Trigonal BaCa2F6 from first principles

The starting structure is that of CaF2 (Fm-3m), with 1/3 of the Ca replaced by Ba in one ordered arrangement.

How was it computed?
We optimised the atoms and lattice with plane-wave PBEsol in Quantum ESPRESSO, keeping the symmetry. We then ran the hybrid HSE06@PBE (GPAW) on the result. For comparison we relaxed it with the machine-learned potential SevenNet-l3i5.

Computing times, on virtual CPUs of a shared server
Method | k-points | One run
PBEsol (Quantum ESPRESSO) | 7×7×3 | 1.8 min on 2 CPUs
HSE06@PBE (GPAW) | 4×4×2 | not given
SevenNet-l3i5 | n/a | under 1 s on 1 CPU
One run is the wall time to compute the 9-atom cell from scratch, at fixed geometry with those k-points, plus any analysis of its bands, orbitals and charges, which differs between methods.

Where are the atoms?
The crystal is trigonal (P-3m1). Its primitive cell in extended XYZ format, in Å:
9
Lattice="4.0344 0 0 -2.0172 3.4939 0 0 0 9.7872" pbc="T T T"
F 2.017 1.165 0.785
F 0 2.329 9.002
F 0 2.329 3.815
F 0 0 2.196
F 0 0 7.591
F 2.017 1.165 5.972
Ca 2.017 1.165 8.3
Ca 0 2.329 1.487
Ba 0 0 4.894

Ba has 8 F at 2.57 to 2.70 Å; Ca has 8 F at 2.27 to 2.43 Å.

What does the calculation predict?
Property | PBEsol | HSE06@PBE | SevenNet-l3i5
Band gap (eV) | 6.69 | 8.90 | n/a
Formation energy (eV/atom) | −3.890 | n/a | −3.911
Volume per atom (Å³) | 15.33 | n/a | 16.10
Bulk modulus (GPa) | 74 | n/a | 68
Harmonic-mean electron mass (m_e) | 0.520 | n/a | n/a
Shear modulus (GPa) | 29 | n/a | 27
Highest TO phonon at Γ (cm⁻¹) | 391 | n/a | 366

In PBEsol the gap is indirect; the valence edge is mainly F p.

What is known of its stability?
At 0 K, PBEsol finds no imaginary vibration at the zone centre.